Relaxed structures: CdS

In CdS, one Cd atom in 16 was replaced by Si, Cr or Pd. All runs used one cell of 32 atoms, in which the atoms and the lattice relaxed.

CdS (F-43m), relaxed in r2SCAN+rVV10:
{"group": "F-43m", "cell": {"a": 5.85}, "sites": [["Cd", "4a", 0, 0, 0], ["S", "4d", 0.25, 0.25, 0.75]]}

Si substituting for Cd in CdS (F-43m), 1 in 16, relaxed in r2SCAN:
{"group": "I-43m", "cell": {"a": 11.765}, "sites": [["Cd", "6b", 0, 0, 0.5], ["Cd", "24g", 0.0002, 0.2503, 0.7497], ["S", "8c", 0.1242, 0.1242, 0.8758], ["S", "24g", 0.1247, 0.1247, 0.3747], ["Si", "2a", 0, 0, 0]]}

Si substituting for Cd in CdS (F-43m), 1 in 16, relaxed in PBEsol:
{"group": "I-43m", "cell": {"a": 11.656}, "sites": [["Cd", "6b", 0, 0, 0.5], ["Cd", "24g", 0.0001, 0.2502, 0.7498], ["S", "8c", 0.123, 0.123, 0.877], ["S", "24g", 0.1248, 0.1248, 0.3748], ["Si", "2a", 0, 0, 0]]}

Si substituting for Cd in CdS (F-43m), 1 in 16, relaxed in r2SCAN+rVV10:
{"group": "I-43m", "cell": {"a": 11.71}, "sites": [["Cd", "6b", 0, 0, 0.5], ["Cd", "24g", 0.0002, 0.2504, 0.7496], ["S", "8c", 0.1239, 0.1239, 0.8761], ["S", "24g", 0.1247, 0.1247, 0.3747], ["Si", "2a", 0, 0, 0]]}

Cr substituting for Cd in CdS (F-43m), 1 in 16, spin-polarized, relaxed in r2SCAN:
{"group": "I-43m", "cell": {"a": 11.714}, "sites": [["Cd", "6b", 0, 0, 0.5], ["Cd", "24g", 0.0008, 0.2482, 0.7518], ["Cr", "2a", 0, 0, 0], ["S", "8c", 0.1188, 0.1188, 0.8812], ["S", "24g", 0.1249, 0.3743, 0.6257]]}

Cr substituting for Cd in CdS (F-43m), 1 in 16, spin-polarized, relaxed in PBEsol:
{"group": "I-43m", "cell": {"a": 11.601}, "sites": [["Cd", "6b", 0, 0, 0.5], ["Cd", "24g", 0.0009, 0.248, 0.752], ["Cr", "2a", 0, 0, 0], ["S", "8c", 0.117, 0.117, 0.883], ["S", "24g", 0.125, 0.3742, 0.6258]]}

Cr substituting for Cd in CdS (F-43m), 1 in 16, spin-polarized, relaxed in r2SCAN+rVV10:
{"group": "I-43m", "cell": {"a": 11.658}, "sites": [["Cd", "6b", 0, 0, 0.5], ["Cd", "24g", 0.0009, 0.2482, 0.7518], ["Cr", "2a", 0, 0, 0], ["S", "8c", 0.1187, 0.1187, 0.8813], ["S", "24g", 0.1249, 0.3743, 0.6257]]}

Pd substituting for Cd in CdS (F-43m), 1 in 16, spin-polarized, relaxed in r2SCAN:
{"group": "I-43m", "cell": {"a": 11.713}, "sites": [["Cd", "6b", 0, 0, 0.5], ["Cd", "24g", 0.0006, 0.2481, 0.7519], ["Pd", "2a", 0, 0, 0], ["S", "8c", 0.1195, 0.1195, 0.8805], ["S", "24g", 0.1248, 0.3743, 0.6257]]}

Pd substituting for Cd in CdS (F-43m), 1 in 16, spin-polarized, relaxed in PBEsol:
{"group": "I-43m", "cell": {"a": 11.6}, "sites": [["Cd", "6b", 0, 0, 0.5], ["Cd", "24g", 0.0012, 0.2479, 0.7521], ["Pd", "2a", 0, 0, 0], ["S", "8c", 0.1187, 0.1187, 0.8813], ["S", "24g", 0.1251, 0.3743, 0.6257]]}

Pd substituting for Cd in CdS (F-43m), 1 in 16, spin-polarized, relaxed in r2SCAN+rVV10:
{"group": "I-43m", "cell": {"a": 11.657}, "sites": [["Cd", "6b", 0, 0, 0.5], ["Cd", "24g", 0.0008, 0.2481, 0.7519], ["Pd", "2a", 0, 0, 0], ["S", "8c", 0.1194, 0.1194, 0.8806], ["S", "24g", 0.1249, 0.3743, 0.6257]]}
